Relaxed structures: BiFeO3

In BiFeO3 at 3 GPa, every Fe atom was replaced by Al or Sc. Each began in the structure of BiFeO3, and the atoms and the lattice relaxed at 3 GPa within its symmetry.

BiAlO3 (R3c), at 3 GPa, relaxed in PBE (VASP):
{"group": "R3c", "cell": {"a": 5.388, "c": 13.318}, "sites": [["Al", "6a", 0, 0, 0.2827], ["Bi", "6a", 0, 0, 0.011], ["O", "18b", 0.0098, 0.4588, 0.0431]]}

BiScO3 (R3c), at 3 GPa, relaxed in PBE (VASP):
{"group": "R3c", "cell": {"a": 5.743, "c": 14.381}, "sites": [["Bi", "6a", 0, 0, 0.0016], ["O", "18b", 0.0902, 0.3568, 0.2849], ["Sc", "6a", 0, 0, 0.2207]]}
